Relaxed structures: LaRhNiSnSb

In LaRhNiSnSb, one Sb atom in 6 was replaced by Ge, In or Bi. All runs used one cell of 30 atoms, in which the atoms and the lattice relaxed.

LaRhNiSnSb (Cmme), relaxed in r2SCAN:
{"group": "Cmme", "cell": {"a": 6.264, "b": 6.265, "c": 10.532}, "sites": [["La", "4g", 0, 0.25, 0.7517], ["Ni", "4g", 0, 0.25, 0.3746], ["Rh", "4a", 0.25, 0, 0], ["Sb", "4g", 0, 0.25, 0.1389], ["Sn", "4b", 0.25, 0, 0.5]]}

LaRhNiSnSb (Cmme), relaxed in PBEsol:
{"group": "Cmme", "cell": {"a": 6.202, "b": 6.205, "c": 10.455}, "sites": [["La", "4g", 0, 0.25, 0.7517], ["Ni", "4g", 0, 0.25, 0.3746], ["Rh", "4a", 0.25, 0, 0], ["Sb", "4g", 0, 0.25, 0.1399], ["Sn", "4b", 0.25, 0, 0.5]]}

Ge substituting for Sb in LaRhNiSnSb (Cmme), 1 in 6, relaxed in r2SCAN:
{"group": "Cmm2", "cell": {"a": 6.231, "b": 18.709, "c": 10.506}, "sites": [["Ge", "2a", 0, 0, 0.8637], ["La", "2a", 0, 0, 0.2485], ["La", "2b", 0, 0.5, 0.7562], ["La", "4e", 0, 0.1636, 0.7541], ["La", "4e", 0, 0.3333, 0.2487], ["Ni", "2a", 0, 0, 0.6374], ["Ni", "2b", 0, 0.5, 0.3729], ["Ni", "4e", 0, 0.1659, 0.3737], ["Ni", "4e", 0, 0.3334, 0.6259], ["Rh", "4c", 0.25, 0.25, 0], ["Rh", "8f", 0.2425, 0.0804, 0.9933], ["Sb", "2b", 0, 0.5, 0.136], ["Sb", "4e", 0, 0.1657, 0.1373], ["Sb", "4e", 0, 0.3332, 0.8617], ["Sn", "4c", 0.25, 0.25, 0.5005], ["Sn", "8f", 0.2493, 0.0825, 0.502]]}

Ge substituting for Sb in LaRhNiSnSb (Cmme), 1 in 6, relaxed in PBEsol:
{"group": "Cmm2", "cell": {"a": 6.171, "b": 18.527, "c": 10.435}, "sites": [["Ge", "2a", 0, 0, 0.8629], ["La", "2a", 0, 0, 0.2486], ["La", "2b", 0, 0.5, 0.7561], ["La", "4e", 0, 0.1637, 0.7539], ["La", "4e", 0, 0.3333, 0.2486], ["Ni", "2a", 0, 0, 0.6376], ["Ni", "2b", 0, 0.5, 0.3727], ["Ni", "4e", 0, 0.1659, 0.3736], ["Ni", "4e", 0, 0.3334, 0.626], ["Rh", "4c", 0.25, 0.25, 0.0003], ["Rh", "8f", 0.2429, 0.0806, 0.9935], ["Sb", "2b", 0, 0.5, 0.1368], ["Sb", "4e", 0, 0.1655, 0.1383], ["Sb", "4e", 0, 0.3331, 0.8608], ["Sn", "4c", 0.25, 0.25, 0.5003], ["Sn", "8f", 0.2492, 0.0825, 0.5019]]}

In substituting for Sb in LaRhNiSnSb (Cmme), 1 in 6, relaxed in r2SCAN:
{"group": "Cmm2", "cell": {"a": 6.274, "b": 18.846, "c": 10.521}, "sites": [["In", "2a", 0, 0, 0.8667], ["La", "2a", 0, 0, 0.2468], ["La", "2b", 0, 0.5, 0.7507], ["La", "4e", 0, 0.1666, 0.7509], ["La", "4e", 0, 0.3331, 0.2487], ["Ni", "2a", 0, 0, 0.6228], ["Ni", "2b", 0, 0.5, 0.374], ["Ni", "4e", 0, 0.1667, 0.3742], ["Ni", "4e", 0, 0.3331, 0.6246], ["Rh", "4c", 0.25, 0.25, 0.9992], ["Rh", "8f", 0.2443, 0.4142, 0.003], ["Sb", "2b", 0, 0.5, 0.1373], ["Sb", "4e", 0, 0.1668, 0.138], ["Sb", "4e", 0, 0.333, 0.8603], ["Sn", "4c", 0.25, 0.25, 0.4995], ["Sn", "8f", 0.2497, 0.4167, 0.4997]]}

In substituting for Sb in LaRhNiSnSb (Cmme), 1 in 6, relaxed in PBEsol:
{"group": "Cmm2", "cell": {"a": 6.217, "b": 18.671, "c": 10.438}, "sites": [["In", "2a", 0, 0, 0.8646], ["La", "2a", 0, 0, 0.247], ["La", "2b", 0, 0.5, 0.7508], ["La", "4e", 0, 0.1667, 0.751], ["La", "4e", 0, 0.3332, 0.2486], ["Ni", "2a", 0, 0, 0.6225], ["Ni", "2b", 0, 0.5, 0.374], ["Ni", "4e", 0, 0.1667, 0.3744], ["Ni", "4e", 0, 0.3332, 0.6246], ["Rh", "4c", 0.25, 0.25, 0.9993], ["Rh", "8f", 0.2448, 0.4144, 0.003], ["Sb", "2b", 0, 0.5, 0.1384], ["Sb", "4e", 0, 0.1669, 0.1391], ["Sb", "4e", 0, 0.3331, 0.8596], ["Sn", "4c", 0.25, 0.25, 0.4995], ["Sn", "8f", 0.2497, 0.4167, 0.4996]]}

Bi substituting for Sb in LaRhNiSnSb (Cmme), 1 in 6, relaxed in r2SCAN:
{"group": "Cmm2", "cell": {"a": 6.282, "b": 18.856, "c": 10.541}, "sites": [["Bi", "2a", 0, 0, 0.8585], ["La", "2a", 0, 0, 0.2492], ["La", "2b", 0, 0.5, 0.7494], ["La", "4e", 0, 0.1682, 0.7511], ["La", "4e", 0, 0.3332, 0.2476], ["Ni", "2a", 0, 0, 0.6165], ["Ni", "2b", 0, 0.5, 0.3754], ["Ni", "4e", 0, 0.1671, 0.375], ["Ni", "4e", 0, 0.3332, 0.6256], ["Rh", "4c", 0.25, 0.25, 0.9998], ["Rh", "8f", 0.2455, 0.4149, 0.0039], ["Sb", "2b", 0, 0.5, 0.14], ["Sb", "4e", 0, 0.1671, 0.1394], ["Sb", "4e", 0, 0.3334, 0.8613], ["Sn", "4c", 0.25, 0.25, 0.4999], ["Sn", "8f", 0.249, 0.416, 0.499]]}

Bi substituting for Sb in LaRhNiSnSb (Cmme), 1 in 6, relaxed in PBEsol:
{"group": "Cmm2", "cell": {"a": 6.222, "b": 18.681, "c": 10.458}, "sites": [["Bi", "2a", 0, 0, 0.8577], ["La", "2a", 0, 0, 0.249], ["La", "2b", 0, 0.5, 0.7494], ["La", "4e", 0, 0.1682, 0.7511], ["La", "4e", 0, 0.3332, 0.2479], ["Ni", "2a", 0, 0, 0.6167], ["Ni", "2b", 0, 0.5, 0.3756], ["Ni", "4e", 0, 0.1671, 0.3751], ["Ni", "4e", 0, 0.3332, 0.6253], ["Rh", "4c", 0.25, 0.25, 0.9998], ["Rh", "8f", 0.2458, 0.415, 0.0039], ["Sb", "2b", 0, 0.5, 0.141], ["Sb", "4e", 0, 0.1672, 0.1404], ["Sb", "4e", 0, 0.3334, 0.8602], ["Sn", "4c", 0.25, 0.25, 0.4999], ["Sn", "8f", 0.2491, 0.416, 0.4989]]}
